Relaxed structures: Ga2AlNP2

Films of Ga2AlNP2 with (100) faces were cut to different thicknesses. Each has the bulk's composition, and bare surfaces. Indices refer to the conventional cell of the ordered crystal (I-4m2). The in-plane lattice was held at the bulk's, and all atoms relaxed.

Ga2AlNP2 (I-4m2), relaxed in HSE06:
{"group": "I-4m2", "cell": {"a": 3.646, "c": 15.379}, "sites": [["Al", "2b", 0, 0, 0.5], ["Ga", "4e", 0, 0, 0.1861], ["N", "2d", 0, 0.5, 0.75], ["P", "4f", 0, 0.5, 0.0931]]}

The (100) surface of Ga2AlNP2 (I-4m2), 3.6 Å film, relaxed in HSE06:
12
Lattice="15.3786 0 0 0 3.6462 0 0 0 14.8195" pbc="T T F"
P 6.759 0 5.549
Ga 5.432 1.823 5.843
P 0.528 0 5.934
N 3.591 1.823 5.95
Ga 2.815 0 5.967
Al 0.099 1.823 7.225
Al 7.788 0 7.594
N 11.28 0 8.87
P 8.217 1.823 8.885
Ga 10.504 1.823 8.852
Ga 13.122 0 8.976
P 14.448 1.823 9.27

The (100) surface of Ga2AlNP2 (I-4m2), 3.6 Å film, relaxed in PBEsol:
12
Lattice="15.3511 0 0 0 3.6401 0 0 0 14.8195" pbc="T T F"
P 6.739 0 5.54
P 0.526 0 5.922
Ga 5.429 1.82 5.907
Ga 2.806 0 6.058
N 3.588 1.82 6.061
Al 0.101 1.82 7.233
Al 7.777 0 7.587
N 11.263 0 8.759
Ga 10.482 1.82 8.761
Ga 13.104 0 8.912
P 8.202 1.82 8.898
P 14.414 1.82 9.28

The (100) surface of Ga2AlNP2 (I-4m2), 3.6 Å film, relaxed in r2SCAN:
12
Lattice="15.3598 0 0 0 3.6479 0 0 0 14.8195" pbc="T T F"
P 6.741 0 5.549
Ga 5.428 1.824 5.845
P 0.532 0 5.947
Ga 2.81 0 5.973
N 3.587 1.824 5.953
Al 0.102 1.824 7.233
Al 7.782 0 7.587
Ga 10.49 1.824 8.847
N 11.267 0 8.867
P 8.212 1.824 8.873
Ga 13.108 0 8.975
P 14.421 1.824 9.271

The (100) surface of Ga2AlNP2 (I-4m2), 3.6 Å film, relaxed in r2SCAN+D3(BJ):
12
Lattice="15.2935 0 0 0 3.6338 0 0 0 14.8195" pbc="T T F"
P 6.728 0 5.553
P 0.516 0 5.922
Ga 5.412 1.817 5.861
Ga 2.793 0 5.989
N 3.573 1.817 5.981
Al 0.095 1.817 7.217
Al 7.742 0 7.602
N 11.219 0 8.839
Ga 10.44 1.817 8.83
P 8.163 1.817 8.898
Ga 13.059 0 8.959
P 14.374 1.817 9.266

The (100) surface of Ga2AlNP2 (I-4m2), 5.5 Å film, relaxed in HSE06:
18
Lattice="15.3786 0 0 0 3.6462 0 0 0 16.6389" pbc="T T F"
P 1.562 0 6.166
P 6.163 0 6.214
N 11.41 0 6.692
Al 0.331 1.823 6.725
Ga 10.65 1.823 6.771
Ga 4.976 1.823 6.874
Ga 2.659 0 8.319
Al 7.355 0 8.319
Ga 12.504 0 8.319
N 3.676 1.823 8.319
P 8.827 1.823 8.319
P 13.978 1.823 8.319
Ga 4.976 1.823 9.765
N 11.41 0 9.947
Al 0.331 1.823 9.914
Ga 10.65 1.823 9.867
P 6.163 0 10.425
P 1.562 0 10.473

The (100) surface of Ga2AlNP2 (I-4m2), 5.5 Å film, relaxed in PBEsol:
18
Lattice="15.3511 0 0 0 3.6401 0 0 0 16.6389" pbc="T T F"
P 1.583 0 6.158
P 6.147 0 6.198
N 11.409 0 6.675
Al 0.34 1.82 6.735
Ga 10.63 1.82 6.787
Ga 4.967 1.82 6.878
Ga 2.638 0 8.319
Al 7.308 0 8.319
Ga 12.48 0 8.319
N 3.659 1.82 8.319
P 8.791 1.82 8.319
P 13.943 1.82 8.319
Ga 4.967 1.82 9.761
Al 0.34 1.82 9.904
Ga 10.63 1.82 9.852
N 11.409 0 9.964
P 6.147 0 10.441
P 1.583 0 10.481

The (100) surface of Ga2AlNP2 (I-4m2), 5.5 Å film, relaxed in r2SCAN:
18
Lattice="15.3598 0 0 0 3.6479 0 0 0 16.6389" pbc="T T F"
P 1.559 0 6.169
P 6.147 0 6.216
N 11.41 0 6.686
Al 0.327 1.824 6.719
Ga 10.641 1.824 6.774
Ga 4.97 1.824 6.874
Ga 2.648 0 8.319
Al 7.344 0 8.319
Ga 12.496 0 8.319
N 3.668 1.824 8.319
P 8.815 1.824 8.319
P 13.958 1.824 8.319
Ga 4.97 1.824 9.765
Al 0.327 1.824 9.92
Ga 10.641 1.824 9.865
N 11.41 0 9.953
P 6.147 0 10.423
P 1.559 0 10.47

The (100) surface of Ga2AlNP2 (I-4m2), 5.5 Å film, relaxed in r2SCAN+D3(BJ):
18
Lattice="15.2935 0 0 0 3.6338 0 0 0 16.6389" pbc="T T F"
P 1.562 0 6.164
P 6.123 0 6.213
N 11.363 0 6.682
Al 0.327 1.817 6.716
Ga 10.593 1.817 6.771
Ga 4.943 1.817 6.872
Ga 2.632 0 8.319
Al 7.306 0 8.319
Ga 12.441 0 8.319
N 3.648 1.817 8.319
P 8.776 1.817 8.319
P 13.901 1.817 8.319
Ga 4.943 1.817 9.767
Al 0.327 1.817 9.923
Ga 10.593 1.817 9.868
N 11.363 0 9.957
P 6.123 0 10.426
P 1.562 0 10.475

The (100) surface of Ga2AlNP2 (I-4m2), 7.3 Å film, relaxed in HSE06:
24
Lattice="15.3786 0 0 0 3.6462 0 0 0 18.4584" pbc="T T F"
P 5.925 0 6.205
P 1.688 0 6.347
N 11.495 0 6.603
Ga 10.781 1.823 6.635
Al 0.461 1.823 6.935
Ga 4.906 1.823 7.132
Al 7.462 0 7.981
P 8.91 1.823 8.031
Ga 12.562 0 8.203
P 14.01 1.823 8.348
Ga 2.68 0 8.506
N 3.704 1.823 8.623
N 11.393 0 9.836
Ga 10.37 1.823 9.952
P 6.32 0 10.11
Ga 4.872 1.823 10.256
P 1.221 0 10.428
Al 15.151 1.823 10.478
Ga 12.595 0 11.326
Al 8.15 0 11.523
Ga 3.091 0 11.824
N 3.805 1.823 11.855
P 9.377 1.823 12.112
P 13.614 1.823 12.254

The (100) surface of Ga2AlNP2 (I-4m2), 7.3 Å film, relaxed in PBEsol:
24
Lattice="15.3511 0 0 0 3.6401 0 0 0 18.4584" pbc="T T F"
P 5.884 0 6.196
P 1.734 0 6.361
N 11.488 0 6.584
Ga 10.757 1.82 6.642
Al 0.494 1.82 6.961
Ga 4.882 1.82 7.149
Al 7.42 0 7.976
P 8.876 1.82 8.019
Ga 12.548 0 8.188
P 13.985 1.82 8.341
Ga 2.67 0 8.537
N 3.691 1.82 8.652
N 11.367 0 9.807
Ga 10.345 1.82 9.921
P 6.31 0 10.117
Ga 4.872 1.82 10.27
P 1.201 0 10.439
Al 15.096 1.82 10.482
Ga 12.557 0 11.31
Al 8.17 0 11.498
Ga 3.082 0 11.816
N 3.813 1.82 11.875
P 9.41 1.82 12.098
P 13.56 1.82 12.263

The (100) surface of Ga2AlNP2 (I-4m2), 7.3 Å film, relaxed in r2SCAN:
24
Lattice="15.3598 0 0 0 3.6479 0 0 0 18.4584" pbc="T T F"
P 5.908 0 6.211
P 1.69 0 6.355
N 11.492 0 6.603
Ga 10.772 1.824 6.639
Al 0.459 1.824 6.926
Ga 4.893 1.824 7.128
Al 7.451 0 7.982
P 8.898 1.824 8.025
Ga 12.554 0 8.205
P 13.992 1.824 8.342
Ga 2.671 0 8.512
N 3.698 1.824 8.626
N 11.378 0 9.833
Ga 10.351 1.824 9.946
P 6.312 0 10.116
Ga 4.874 1.824 10.253
P 1.218 0 10.433
Al 15.131 1.824 10.477
Ga 12.573 0 11.33
Al 8.139 0 11.533
Ga 3.092 0 11.819
N 3.812 1.824 11.856
P 9.37 1.824 12.104
P 13.588 1.824 12.248

The (100) surface of Ga2AlNP2 (I-4m2), 7.3 Å film, relaxed in r2SCAN+D3(BJ):
24
Lattice="15.2935 0 0 0 3.6338 0 0 0 18.4584" pbc="T T F"
P 5.876 0 6.207
P 1.694 0 6.356
N 11.45 0 6.594
Ga 10.728 1.817 6.633
Al 0.461 1.817 6.93
Ga 4.864 1.817 7.131
Al 7.414 0 7.977
P 8.859 1.817 8.021
Ga 12.5 0 8.204
P 13.935 1.817 8.349
Ga 2.655 0 8.52
N 3.677 1.817 8.633
N 11.324 0 9.825
Ga 10.302 1.817 9.939
P 6.288 0 10.11
Ga 4.854 1.817 10.254
P 1.213 0 10.437
Al 15.06 1.817 10.482
Ga 12.511 0 11.328
Al 8.108 0 11.529
Ga 3.081 0 11.825
N 3.804 1.817 11.864
P 9.341 1.817 12.102
P 13.522 1.817 12.251
